Relaxed structures: Y6ScInN8

In Y6ScInN8, one N atom in 16 (site 3 of 4) was replaced by O, Si or P. All runs used one cell of 32 atoms, in which the atoms and the lattice relaxed.

Y6ScInN8 (P2/m), relaxed in r2SCAN+D3(BJ):
{"group": "P2/m", "cell": {"a": 5.905, "b": 3.402, "c": 11.193, "beta": 99.87}, "sites": [["In", "1a", 0, 0, 0], ["N", "2m", 0.1256, 0, 0.3709], ["N", "2m", 0.3846, 0, 0.1177], ["N", "2n", 0.1327, 0.5, 0.8819], ["N", "2n", 0.3754, 0.5, 0.6278], ["Sc", "1e", 0.5, 0.5, 0], ["Y", "1f", 0, 0.5, 0.5], ["Y", "1g", 0.5, 0, 0.5], ["Y", "2m", 0.2507, 0, 0.7569], ["Y", "2n", 0.2491, 0.5, 0.2421]]}

O substituting for N (site 3 of 4) in Y6ScInN8 (P2/m), 1 in 16, relaxed in r2SCAN:
32
Lattice="0 -6.8277 0 5.8982 -3.4139 -0.0082 -1.9812 3.4139 11.0841" pbc="T T T"
Sc 2.949 -1.707 0.005
N 4.88 -8.535 1.291
N 1.996 -6.832 1.292
N 1.996 -3.409 1.292
O 4.819 -5.121 1.371
Y 3.911 -6.839 2.719
Y 0.973 -5.121 2.701
Y 3.911 -3.402 2.719
Y 0.982 -1.707 2.714
N 2.943 -5.121 4.101
N -0.013 -3.408 4.095
N 2.93 -1.707 4.089
N -0.013 -0.006 4.095
Y 4.905 -5.121 5.533
Y 1.957 -3.414 5.541
Y 4.905 -1.707 5.538
Y 1.957 0 5.541
N 3.92 -6.827 6.975
N 0.98 -5.121 6.966
N 3.92 -3.414 6.975
N 0.979 -1.707 6.964
Y 2.939 -5.121 8.361
Y 0.001 -3.417 8.356
Y 2.939 -1.707 8.387
Y 0.001 0.004 8.356
N 1.915 -3.397 9.82
N -0.918 -1.707 9.766
N 1.915 -0.017 9.82
N -0.968 1.707 9.811
In -1.93 -3.354 11.029
Sc 0.939 -1.707 11.05
In -1.93 -0.06 11.029

O substituting for N (site 3 of 4) in Y6ScInN8 (P2/m), 1 in 16, relaxed in PBEsol:
32
Lattice="0 -6.7797 0 5.8591 -3.3899 -0.0061 -1.9642 3.3899 10.9991" pbc="T T T"
Sc 2.929 -1.695 0.006
N 4.843 -8.475 1.288
N 1.992 -6.785 1.287
N 1.992 -3.385 1.287
O 4.784 -5.085 1.366
Y 3.888 -6.791 2.699
Y 0.969 -5.085 2.68
Y 3.888 -3.379 2.699
Y 0.977 -1.695 2.692
N 2.925 -5.085 4.073
N -0.01 -3.385 4.065
N 2.912 -1.695 4.06
N -0.01 -0.005 4.065
Y 4.875 -5.085 5.493
Y 1.945 -3.39 5.499
Y 4.874 -1.695 5.497
Y 1.945 0 5.499
N 3.894 -6.78 6.924
N 0.977 -5.085 6.911
N 3.894 -3.39 6.924
N 0.976 -1.695 6.909
Y 2.921 -5.085 8.3
Y 0.002 -3.394 8.293
Y 2.92 -1.695 8.324
Y 0.002 0.004 8.293
N 1.896 -3.373 9.743
N -0.903 -1.695 9.684
N 1.896 -0.017 9.743
N -0.952 1.695 9.729
In -1.913 -3.332 10.943
In -1.913 -0.058 10.943
Sc 0.938 -1.695 10.967

O substituting for N (site 3 of 4) in Y6ScInN8 (P2/m), 1 in 16, relaxed in r2SCAN+D3(BJ):
32
Lattice="0 -6.8026 0 5.8777 -3.4013 -0.007 -1.9722 3.4013 11.044" pbc="T T T"
Sc 2.938 -1.701 0.005
N 4.864 -8.503 1.286
N 1.991 -6.807 1.287
N 1.991 -3.397 1.287
O 4.807 -5.102 1.36
Y 3.899 -6.815 2.708
Y 0.971 -5.102 2.691
Y 3.899 -3.389 2.708
Y 0.98 -1.701 2.702
N 2.934 -5.102 4.086
N -0.011 -3.396 4.08
N 2.922 -1.701 4.074
N -0.011 -0.005 4.08
Y 4.889 -5.102 5.514
Y 1.951 -3.401 5.521
Y 4.889 -1.701 5.519
Y 1.951 0 5.521
N 0.978 -5.102 6.941
N 0.977 -1.701 6.939
N 3.907 -6.802 6.952
N 3.907 -3.401 6.952
Y 2.93 -5.102 8.334
Y 0.001 -3.405 8.327
Y 0.001 0.004 8.327
Y 2.929 -1.701 8.359
N -0.914 -1.701 9.732
N 1.909 -3.384 9.787
N 1.909 -0.017 9.787
N -0.964 1.701 9.777
In -1.924 -3.344 10.99
Sc 0.937 -1.701 11.011
In -1.924 -0.057 10.99

O substituting for N (site 3 of 4) in Y6ScInN8 (P2/m), 1 in 16, relaxed in HSE06:
32
Lattice="0 -6.8062 0 5.8768 -3.4031 -0.0093 -1.9762 3.4031 11.0551" pbc="T T T"
Sc 2.94 -1.702 0.005
N 4.861 -8.508 1.286
N 1.984 -6.811 1.286
N 1.984 -3.398 1.286
O 4.791 -5.105 1.375
Y 3.895 -6.818 2.715
Y 0.966 -5.105 2.694
Y 3.895 -3.391 2.715
Y 0.977 -1.702 2.708
N 2.928 -5.105 4.09
N -0.015 -3.398 4.082
N 2.916 -1.702 4.08
N -0.015 -0.005 4.082
Y 4.886 -5.105 5.517
Y 1.948 -3.403 5.525
Y 4.886 -1.702 5.522
Y 1.948 0 5.525
N 0.977 -5.105 6.947
N 0.976 -1.702 6.946
N 3.906 -6.806 6.957
N 3.906 -3.403 6.957
Y 2.927 -5.105 8.335
Y 0 -3.406 8.331
Y 0 0.003 8.331
Y 2.928 -1.702 8.364
N -0.915 -1.702 9.738
N 1.912 -3.386 9.797
N 1.912 -0.017 9.797
N -0.966 1.702 9.785
In -1.92 -3.338 10.994
Sc 0.94 -1.702 11.023
In -1.92 -0.065 10.994

Si substituting for N (site 3 of 4) in Y6ScInN8 (P2/m), 1 in 16, spin-polarized, relaxed in r2SCAN:
32
Lattice="0 -6.9398 0 6.0754 -3.4699 0.057 -1.9185 3.4699 11.1074" pbc="T T T"
Sc 2.772 -5.205 0.03
In 0.2 -6.762 0.059
In 0.2 -3.648 0.059
Si 5.103 -5.205 1.029
N 5.045 -8.675 1.418
N 2.168 -6.861 1.354
N 2.168 -3.549 1.354
Y 4.07 -7.015 2.816
Y 1.079 -5.205 2.829
Y 4.07 -3.395 2.816
Y 1.142 -1.735 2.817
N 0.067 -3.454 4.141
N 0.067 -0.016 4.141
N 3.081 -5.205 4.205
N 3.092 -1.735 4.174
Y 5.104 -5.205 5.61
Y 2.078 -3.47 5.651
Y 5.102 -1.735 5.682
Y 2.078 0 5.651
N 1.043 -5.205 6.937
N 4.081 -6.951 7.015
N 4.081 -3.459 7.015
N 1.041 -1.735 6.981
Y 3.053 -5.205 8.44
Y 0.048 -3.478 8.379
Y 0.048 0.008 8.379
Y 3.074 -1.735 8.607
N 1.937 -3.564 9.706
N 1.937 0.094 9.706
N -0.84 1.735 9.716
N -0.938 -1.735 9.767
Sc 1.175 -5.205 11.04

Si substituting for N (site 3 of 4) in Y6ScInN8 (P2/m), 1 in 16, spin-polarized, relaxed in PBEsol:
32
Lattice="0 -6.8875 0 6.0235 -3.4437 0.0444 -1.9245 3.4437 11.026" pbc="T T T"
In 0.193 -6.722 0.034
In 0.193 -3.61 0.034
Si 5.034 -5.166 1.023
N 2.154 -6.809 1.336
N 2.154 -3.522 1.336
N 4.986 -8.609 1.397
Y 4.021 -6.959 2.802
Y 1.05 -5.166 2.794
Y 4.021 -3.372 2.802
Y 1.117 -1.722 2.797
N 0.059 -3.428 4.107
N 3.051 -1.722 4.142
N 0.059 -0.016 4.107
N 3.043 -5.166 4.168
Y 5.049 -5.166 5.564
Y 2.045 -3.445 5.604
Y 5.046 -1.722 5.632
Y 2.045 0.002 5.604
N 1.027 -5.166 6.883
N 1.027 -1.722 6.929
N 4.039 -6.898 6.952
N 4.039 -3.433 6.952
Y 0.035 -3.451 8.315
Y 0.035 0.008 8.315
Y 3.014 -5.166 8.369
Y 3.034 -1.722 8.535
N 1.918 -3.536 9.636
N 1.918 0.092 9.636
N -0.835 1.722 9.638
N -0.94 -1.722 9.672
Sc 1.15 -5.166 10.966
Sc 0.807 -1.722 11.044

Si substituting for N (site 3 of 4) in Y6ScInN8 (P2/m), 1 in 16, spin-polarized, relaxed in r2SCAN+D3(BJ):
32
Lattice="0 -6.9153 0 6.0511 -3.4577 0.0539 -1.9161 3.4577 11.0673" pbc="T T T"
In 0.193 -6.743 0.048
In 0.193 -3.63 0.048
Si 5.078 -5.187 1.033
N 2.157 -6.843 1.345
N 2.157 -3.53 1.345
N 5.018 -8.644 1.402
Y 4.052 -6.988 2.806
Y 1.071 -5.187 2.81
Y 4.052 -3.385 2.806
Y 1.136 -1.729 2.8
N 0.065 -3.444 4.127
N 0.065 -0.013 4.127
N 3.066 -5.187 4.186
N 3.078 -1.729 4.162
Y 5.082 -5.187 5.588
Y 2.067 -3.458 5.627
Y 2.067 0 5.627
Y 5.08 -1.729 5.656
N 1.038 -5.187 6.916
N 4.063 -6.925 6.989
N 4.063 -3.448 6.989
N 1.036 -1.729 6.957
Y 0.045 -3.466 8.349
Y 0.045 0.009 8.349
Y 3.038 -5.187 8.408
Y 3.058 -1.729 8.571
N 1.931 -3.546 9.677
N -0.939 -1.729 9.727
N 1.931 0.088 9.677
N -0.845 1.729 9.686
Sc 1.169 -5.187 11.013
Sc 0.847 -1.729 11.09

Si substituting for N (site 3 of 4) in Y6ScInN8 (P2/m), 1 in 16, spin-polarized, relaxed in HSE06:
32
Lattice="0 -6.9141 0 6.062 -3.457 0.0701 -1.8901 3.457 11.0768" pbc="T T T"
In 0.218 -6.73 0.074
In 0.218 -3.642 0.074
Si 5.105 -5.186 1.031
N 5.062 -8.643 1.435
N 2.171 -6.838 1.357
N 2.171 -3.533 1.357
Y 4.075 -6.988 2.815
Y 1.092 -5.186 2.826
Y 4.075 -3.383 2.815
Y 1.152 -1.729 2.812
N 0.078 -3.443 4.136
N 0.078 -0.014 4.136
N 3.091 -5.186 4.2
N 3.097 -1.729 4.169
Y 5.104 -5.186 5.606
Y 2.086 -3.456 5.641
Y 2.086 -0.001 5.641
Y 5.105 -1.729 5.675
N 1.047 -5.186 6.922
N 4.08 -6.925 7.01
N 4.08 -3.446 7.01
N 1.047 -1.729 6.965
Y 3.053 -5.186 8.428
Y 0.06 -3.464 8.353
Y 0.06 0.006 8.353
Y 3.077 -1.729 8.588
N 1.932 -3.55 9.682
N -0.918 -1.729 9.748
N 1.932 0.093 9.682
N -0.838 1.729 9.707
Sc 1.182 -5.186 11.008
Sc 0.892 -1.729 11.097

P substituting for N (site 3 of 4) in Y6ScInN8 (P2/m), 1 in 16, relaxed in r2SCAN:
32
Lattice="0 -6.9085 0 6.0177 -3.4543 0.0205 -1.9672 3.4543 11.1697" pbc="T T T"
Sc 2.79 -5.181 0.019
P 5.033 -5.181 1.172
N 2.105 -6.855 1.33
N 2.105 -3.507 1.33
N 4.979 -8.636 1.362
Y 3.986 -6.972 2.827
Y 1.01 -5.181 2.776
Y 3.986 -3.391 2.827
Y 1.093 -1.727 2.829
N 3.019 -5.181 4.2
N 0.034 -3.45 4.165
N 3.027 -1.727 4.194
N 0.034 -0.005 4.165
Y 5.027 -5.181 5.621
Y -0.988 1.727 5.647
Y 2.019 -3.46 5.653
Y 2.019 0.006 5.653
N 4.02 -6.914 7.023
N 1.016 -5.181 6.979
N 4.02 -3.448 7.023
N 1.017 -1.727 7.009
Y 0.023 -3.471 8.436
Y 0.023 0.017 8.436
Y 2.999 -5.181 8.455
Y 3.015 -1.727 8.563
N 1.935 -3.528 9.772
N -0.952 -1.727 9.814
N 1.935 0.074 9.772
N -0.885 1.727 9.756
Sc 1.102 -5.181 11.124
In -1.86 -3.336 11.131
In -1.86 -0.119 11.131

P substituting for N (site 3 of 4) in Y6ScInN8 (P2/m), 1 in 16, relaxed in PBEsol:
32
Lattice="0 -6.8621 0 5.9739 -3.431 0.0189 -1.9557 3.431 11.0759" pbc="T T T"
Sc 2.762 -5.147 0.018
P 4.989 -5.147 1.157
N 2.101 -6.808 1.318
N 2.101 -3.485 1.318
N 4.934 -8.578 1.358
Y 3.955 -6.925 2.806
Y 0.999 -5.147 2.754
Y 3.955 -3.368 2.806
Y 1.08 -1.716 2.808
N 0.035 -3.423 4.125
N 0.035 -0.008 4.125
N 2.995 -5.147 4.165
N 3.005 -1.716 4.162
Y 4.987 -5.147 5.575
Y 2.001 -3.437 5.606
Y 2.001 0.006 5.606
Y -0.986 1.716 5.603
N 1.009 -5.147 6.918
N 1.009 -1.716 6.95
N 3.99 -6.87 6.961
N 3.99 -3.423 6.961
Y 2.973 -5.147 8.386
Y 0.019 -3.446 8.365
Y 0.019 0.015 8.365
Y 2.989 -1.716 8.495
N 1.917 -3.505 9.688
N -0.941 -1.716 9.712
N 1.917 0.074 9.688
N -0.875 1.716 9.672
Sc 1.09 -5.147 11.038
In -1.847 -3.312 11.033
In -1.847 -0.119 11.033

P substituting for N (site 3 of 4) in Y6ScInN8 (P2/m), 1 in 16, relaxed in r2SCAN+D3(BJ):
32
Lattice="0 -6.8833 0 5.9943 -3.4417 0.0202 -1.9601 3.4417 11.1281" pbc="T T T"
Sc 2.784 -5.163 0.011
P 5.012 -5.163 1.172
N 2.097 -6.835 1.323
N 2.097 -3.49 1.323
N 4.96 -8.604 1.355
Y 3.972 -6.947 2.816
Y 1.007 -5.163 2.76
Y 3.972 -3.378 2.816
Y 1.09 -1.721 2.816
N 0.033 -3.438 4.149
N 0.033 -0.004 4.149
N 3.007 -5.163 4.184
N 3.016 -1.721 4.183
Y 5.007 -5.163 5.599
Y 2.011 -3.447 5.63
Y 2.011 0.006 5.63
Y -0.984 1.721 5.624
N 4.004 -6.889 6.998
N 1.013 -5.163 6.956
N 4.004 -3.436 6.998
N 1.013 -1.721 6.983
Y 2.986 -5.163 8.424
Y 0.022 -3.458 8.404
Y 0.022 0.016 8.404
Y 3.003 -1.721 8.528
N 1.928 -3.51 9.741
N 1.928 0.069 9.741
N -0.884 1.721 9.724
N -0.949 -1.721 9.774
Sc 1.092 -5.163 11.09
In -1.858 -3.325 11.086
In -1.858 -0.117 11.086

P substituting for N (site 3 of 4) in Y6ScInN8 (P2/m), 1 in 16, relaxed in HSE06:
32
Lattice="0 -6.8846 0 5.9988 -3.4423 0.0221 -1.958 3.4423 11.1389" pbc="T T T"
P 5.018 -5.163 1.176
N 2.097 -6.835 1.328
N 2.097 -3.492 1.328
N 4.968 -8.606 1.361
Y 3.976 -6.948 2.82
Y 1.009 -5.163 2.765
Y 3.976 -3.379 2.82
Y 1.093 -1.721 2.819
N 3.012 -5.163 4.19
N 0.034 -3.44 4.156
N 3.018 -1.721 4.184
N 0.034 -0.003 4.156
Y 5.013 -5.163 5.605
Y 2.014 -3.448 5.636
Y 2.014 0.006 5.636
Y -0.981 1.721 5.628
N 4.008 -6.889 7.008
N 1.014 -5.163 6.962
N 4.008 -3.438 7.008
N 1.015 -1.721 6.989
Y 2.99 -5.163 8.431
Y 0.024 -3.461 8.41
Y 0.024 0.019 8.41
Y 3.008 -1.721 8.535
N 1.929 -3.511 9.75
N 1.929 0.069 9.75
N -0.884 1.721 9.731
N -0.949 -1.721 9.793
Sc 1.098 -5.163 11.095
In -1.849 -3.325 11.103
Sc 0.83 -1.721 11.148
In -1.849 -0.118 11.103
